Relaxed structures: Co4Ga3Ge

In Co4Ga3Ge, one Co atom in 16 (8-fold site) was replaced by Fe, Ni or Ir. All runs used one cell of 32 atoms, in which the atoms and the lattice relaxed.

Fe substituting for Co (8-fold site) in Co4Ga3Ge (P4/mmm), 1 in 16, spin-polarized, relaxed in PBEsol:
{"group": "I4mm", "cell": {"a": 5.689, "c": 22.884}, "sites": [["Co", "2a", 0, 0, 0.1894], ["Co", "2a", 0, 0, 0.3105], ["Co", "2a", 0, 0, 0.4385], ["Co", "2a", 0, 0, 0.5623], ["Co", "2a", 0, 0, 0.6885], ["Co", "2a", 0, 0, 0.8109], ["Co", "2a", 0, 0, 0.9372], ["Co", "4b", 0, 0.5, 0.0623], ["Co", "4b", 0, 0.5, 0.1893], ["Co", "4b", 0, 0.5, 0.3108], ["Co", "4b", 0, 0.5, 0.4376], ["Fe", "2a", 0, 0, 0.0624], ["Ga", "8c", 0.2492, 0.2492, 0.0002], ["Ga", "8c", 0.2494, 0.2494, 0.1239], ["Ga", "8c", 0.2495, 0.2495, 0.3759], ["Ge", "8c", 0.2497, 0.2497, 0.75]]}

Fe substituting for Co (8-fold site) in Co4Ga3Ge (P4/mmm), 1 in 16, spin-polarized, relaxed in r2SCAN (doubtful):
{"group": "I4mm", "cell": {"a": 5.701, "c": 23.164}, "sites": [["Co", "2a", 0, 0, 0.1915], ["Co", "2a", 0, 0, 0.3106], ["Co", "2a", 0, 0, 0.4366], ["Co", "2a", 0, 0, 0.5625], ["Co", "2a", 0, 0, 0.6906], ["Co", "2a", 0, 0, 0.8099], ["Co", "2a", 0, 0, 0.9363], ["Co", "4b", 0, 0.5, 0.0625], ["Co", "4b", 0, 0.5, 0.1907], ["Co", "4b", 0, 0.5, 0.3101], ["Co", "4b", 0, 0.5, 0.4366], ["Fe", "2a", 0, 0, 0.0623], ["Ga", "8c", 0.2488, 0.2488, 0.4987], ["Ga", "8c", 0.2491, 0.2491, 0.6252], ["Ga", "8c", 0.2498, 0.2498, 0.8757], ["Ge", "8c", 0.2498, 0.2498, 0.2505]]}

Ni substituting for Co (8-fold site) in Co4Ga3Ge (P4/mmm), 1 in 16, spin-polarized, relaxed in PBEsol:
{"group": "I4mm", "cell": {"a": 5.7, "c": 22.877}, "sites": [["Co", "2a", 0, 0, 0.1892], ["Co", "2a", 0, 0, 0.3108], ["Co", "2a", 0, 0, 0.4365], ["Co", "2a", 0, 0, 0.5623], ["Co", "2a", 0, 0, 0.6903], ["Co", "2a", 0, 0, 0.8108], ["Co", "2a", 0, 0, 0.9381], ["Co", "4b", 0, 0.5, 0.0623], ["Co", "4b", 0, 0.5, 0.1892], ["Co", "4b", 0, 0.5, 0.3107], ["Co", "4b", 0, 0.5, 0.4377], ["Ga", "8c", 0.2484, 0.2484, 0.4996], ["Ga", "8c", 0.2487, 0.2487, 0.6243], ["Ga", "8c", 0.2494, 0.2494, 0.8759], ["Ge", "8c", 0.2497, 0.2497, 0.2501], ["Ni", "2a", 0, 0, 0.0621]]}

Ni substituting for Co (8-fold site) in Co4Ga3Ge (P4/mmm), 1 in 16, spin-polarized, relaxed in r2SCAN (doubtful):
{"group": "I4mm", "cell": {"a": 5.726, "c": 22.933}, "sites": [["Co", "2a", 0, 0, 0.1888], ["Co", "2a", 0, 0, 0.3097], ["Co", "2a", 0, 0, 0.4359], ["Co", "2a", 0, 0, 0.5625], ["Co", "2a", 0, 0, 0.6912], ["Co", "2a", 0, 0, 0.8107], ["Co", "2a", 0, 0, 0.9385], ["Co", "4b", 0, 0.5, 0.0625], ["Co", "4b", 0, 0.5, 0.19], ["Co", "4b", 0, 0.5, 0.3102], ["Co", "4b", 0, 0.5, 0.4373], ["Ga", "8c", 0.2475, 0.2475, 0.4994], ["Ga", "8c", 0.2477, 0.2477, 0.6244], ["Ga", "8c", 0.2494, 0.2494, 0.876], ["Ge", "8c", 0.2498, 0.2498, 0.2502], ["Ni", "2a", 0, 0, 0.0624]]}

Ir substituting for Co (8-fold site) in Co4Ga3Ge (P4/mmm), 1 in 16, spin-polarized, relaxed in PBEsol:
{"group": "I4mm", "cell": {"a": 5.714, "c": 23.028}, "sites": [["Co", "2a", 0, 0, 0.1892], ["Co", "2a", 0, 0, 0.3109], ["Co", "2a", 0, 0, 0.435], ["Co", "2a", 0, 0, 0.5619], ["Co", "2a", 0, 0, 0.6917], ["Co", "2a", 0, 0, 0.8109], ["Co", "2a", 0, 0, 0.9378], ["Co", "4b", 0, 0.5, 0.0622], ["Co", "4b", 0, 0.5, 0.1904], ["Co", "4b", 0, 0.5, 0.3108], ["Co", "4b", 0, 0.5, 0.4365], ["Ga", "8c", 0.2432, 0.2432, 0.6261], ["Ga", "8c", 0.244, 0.244, 0.4978], ["Ga", "8c", 0.2486, 0.2486, 0.8753], ["Ge", "8c", 0.2489, 0.2489, 0.2508], ["Ir", "2a", 0, 0, 0.0626]]}

Ir substituting for Co (8-fold site) in Co4Ga3Ge (P4/mmm), 1 in 16, spin-polarized, relaxed in r2SCAN (doubtful):
{"group": "I4mm", "cell": {"a": 5.737, "c": 23.091}, "sites": [["Co", "2a", 0, 0, 0.1897], ["Co", "2a", 0, 0, 0.3103], ["Co", "2a", 0, 0, 0.435], ["Co", "2a", 0, 0, 0.5622], ["Co", "2a", 0, 0, 0.692], ["Co", "2a", 0, 0, 0.8105], ["Co", "2a", 0, 0, 0.9376], ["Co", "4b", 0, 0.5, 0.0625], ["Co", "4b", 0, 0.5, 0.1906], ["Co", "4b", 0, 0.5, 0.3103], ["Co", "4b", 0, 0.5, 0.4365], ["Ga", "8c", 0.2431, 0.2431, 0.626], ["Ga", "8c", 0.2439, 0.2439, 0.4977], ["Ga", "8c", 0.2488, 0.2488, 0.8755], ["Ge", "8c", 0.2491, 0.2491, 0.2508], ["Ir", "2a", 0, 0, 0.0627]]}
